Relaxed structures: WO3

In WO3, every O atom was replaced by S or Se. Each began in the structure of WO3, and the atoms and the lattice relaxed within its symmetry.

WO3 (P6/mmm), relaxed in PBE (VASP):
{"group": "P6/mmm", "cell": {"a": 7.459, "c": 3.834}, "sites": [["O", "3g", 0, 0.5, 0.5], ["O", "6l", 0.2145, 0.429, 0], ["W", "3f", 0, 0.5, 0]]}

WSe3 (P6/mmm), unstable to distortion according to a learned potential, relaxed in PBE (VASP):
{"group": "P6/mmm", "cell": {"a": 9.599, "c": 4.937}, "sites": [["Se", "3g", 0, 0.5, 0.5], ["Se", "6l", 0.2102, 0.4204, 0], ["W", "3f", 0, 0.5, 0]]}
